Relaxed structures: CoAg2Cu5

A uniaxial stress strained CoAg2Cu5 along [1-100]. Positive strain is tensile. Indices refer to the conventional cell of the ordered crystal (P3m1). The atoms and the rest of the lattice relaxed, so that the only stress is the imposed one.

CoAg2Cu5 (P3m1), -0.75% uniaxial strain along [1-100], spin-polarized, relaxed in PBE (VASP):
{"group": "Cm", "cell": {"a": 4.602, "b": 2.687, "c": 17.407, "beta": 90.01}, "sites": [["Ag", "2a", 0.0001, 0, 0.9962], ["Ag", "2a", 0.336, 0, 0.3793], ["Co", "2a", 0, 0, 0.5121], ["Cu", "2a", 0.0002, 0, 0.7457], ["Cu", "2a", 0.1636, 0.5, 0.1296], ["Cu", "2a", 0.1638, 0.5, 0.6278], ["Cu", "2a", 0.3364, 0, 0.863], ["Cu", "2a", 0.4998, 0.5, 0.2464]]}

CoAg2Cu5 (P3m1), -1.5% uniaxial strain along [1-100], spin-polarized, relaxed in PBE (VASP):
{"group": "Cm", "cell": {"a": 4.568, "b": 2.699, "c": 17.422, "beta": 90.03}, "sites": [["Ag", "2a", 0.0002, 0, 0.9962], ["Ag", "2a", 0.3394, 0, 0.3793], ["Co", "2a", 0.5, 0.5, 0.5121], ["Cu", "2a", 0.0002, 0, 0.7457], ["Cu", "2a", 0.1602, 0.5, 0.1296], ["Cu", "2a", 0.1603, 0.5, 0.6278], ["Cu", "2a", 0.3397, 0, 0.863], ["Cu", "2a", 0.4999, 0.5, 0.2463]]}

CoAg2Cu5 (P3m1), -2.25% uniaxial strain along [1-100], spin-polarized, relaxed in PBE (VASP):
{"group": "Cm", "cell": {"a": 4.533, "b": 2.715, "c": 17.425, "beta": 90.06}, "sites": [["Ag", "2a", 0.3434, 0, 0.3793], ["Ag", "2a", 0.4999, 0.5, 0.9961], ["Co", "2a", 0.0006, 0, 0.5121], ["Cu", "2a", 0.0009, 0, 0.7458], ["Cu", "2a", 0.1548, 0.5, 0.1295], ["Cu", "2a", 0.1571, 0.5, 0.6279], ["Cu", "2a", 0.3442, 0, 0.8629], ["Cu", "2a", 0.4991, 0.5, 0.2462]]}

CoAg2Cu5 (P3m1), -2.25% uniaxial strain along [1-100], other dimensions held, spin-polarized, relaxed in PBE (VASP):
{"group": "Cm", "cell": {"a": 4.533, "b": 2.677, "c": 17.384, "beta": 90.0}, "sites": [["Ag", "2a", 0.3402, 0, 0.6207], ["Ag", "2a", 0.4997, 0.5, 0.0038], ["Co", "2a", 0.0005, 0, 0.4881], ["Cu", "2a", 0.0003, 0, 0.2543], ["Cu", "2a", 0.1594, 0.5, 0.8705], ["Cu", "2a", 0.1606, 0.5, 0.3722], ["Cu", "2a", 0.3397, 0, 0.1369], ["Cu", "2a", 0.4995, 0.5, 0.7536]]}
